Relaxed structures: Pd

In pure Pd, one Pd atom in 27 was replaced by Fe, Ni or Pt. All runs used one cell of 27 atoms, in which the atoms and the lattice relaxed.

Fe substituting for Pd in Pd (Fm-3m), 1 in 27, relaxed in PBEsol (Quantum ESPRESSO):
{"group": "Fm-3m", "cell": {"a": 11.594}, "sites": [["Fe", "4a", 0, 0, 0], ["Pd", "24e", 0, 0, 0.3334], ["Pd", "32f", 0.1666, 0.1666, 0.3334], ["Pd", "48h", 0, 0.1645, 0.1645]]}

Ni substituting for Pd in Pd (Fm-3m), 1 in 27, relaxed in PBEsol (Quantum ESPRESSO):
{"group": "Fm-3m", "cell": {"a": 11.598}, "sites": [["Ni", "4a", 0, 0, 0], ["Pd", "24e", 0, 0, 0.3333], ["Pd", "32f", 0.1667, 0.1667, 0.3333], ["Pd", "48h", 0, 0.165, 0.165]]}
